Tetragonal Ir2Ni3 from first principles

Ir2Ni3 was built from Rh2Ni3 (I4/mmm) by replacing Rh by Ir.

How was it computed?
VASP relaxed the cell in PBEsol, with PBE PAW potentials (Ni, Ir), a 450 eV cutoff, Gaussian smearing of 0.1 eV. A copy was also relaxed with the machine-learned potential PET-OMat-S.

Computing times, on virtual CPUs of a shared Intel Xeon server
Method | k-points | One run
PBEsol (VASP) | 14×14×14 | not given
MN15-L (VASP) | 14×14×14 | not given
revTPSS (VASP) | 14×14×14 | not given
PET-OMat-S | n/a | under 1 s on 1 CPU
PBEsol+DMFT (w2dynamics) | 16×16×16 | 15 min on 8 CPUs
One run is the wall time to compute the 5-atom cell from scratch, at fixed geometry with those k-points, plus any analysis of its bands, orbitals and charges, which differs between methods. DMFT's k-points and times are for primitive cells, which can have fewer atoms, and one run covers its bands and all the iterations of its loop.

The properties listed below are for a state with no moment on Ni. The density of states is a broadened average over interpolated bands, and can be 20% or more from the value at the Fermi level itself.

Where are the atoms?
data_Ir2Ni3
_symmetry_space_group_name_H-M 'I4/mmm'
_symmetry_Int_Tables_number 139
_cell_length_a 2.63
_cell_length_b 2.63
_cell_length_c 17.283
_cell_angle_alpha 90
_cell_angle_beta 90
_cell_angle_gamma 90
loop_
_atom_site_label
_atom_site_fract_x
_atom_site_fract_y
_atom_site_fract_z
Ni1 0 0 0
Ni2 0 0 0.2029
Ir1 0 0 0.3971

What does the calculation predict?
Formation energy (eV/atom): PBEsol gives 0.056, PET-OMat-S gives 0.052
Volume per atom (Å³): PBEsol gives 11.95, PET-OMat-S gives 12.38
Bulk modulus (GPa): PET-OMat-S gives 240
Density of states at E_F (states/eV per atom): PBEsol gives 1.57
Highest phonon at Γ (cm⁻¹): PBEsol gives 273, PET-OMat-S gives 257

It has no band gap in PBEsol, and the states at the Fermi level are mainly Ni d and Ir d. Dynamical mean-field theory (PBEsol+DMFT in w2dynamics; U = 8.5 eV and J = 0.93 eV on Ni d) describes the paramagnet at 600 K. Such results depend on U and J. The paramagnet is a Fermi liquid. It has a mass enhancement of 1.4 and no large unscreened d moment.

What is known of its stability?
At 0 K, PBEsol finds no imaginary vibration at the zone centre. In PBEsol it is unstable against its elements.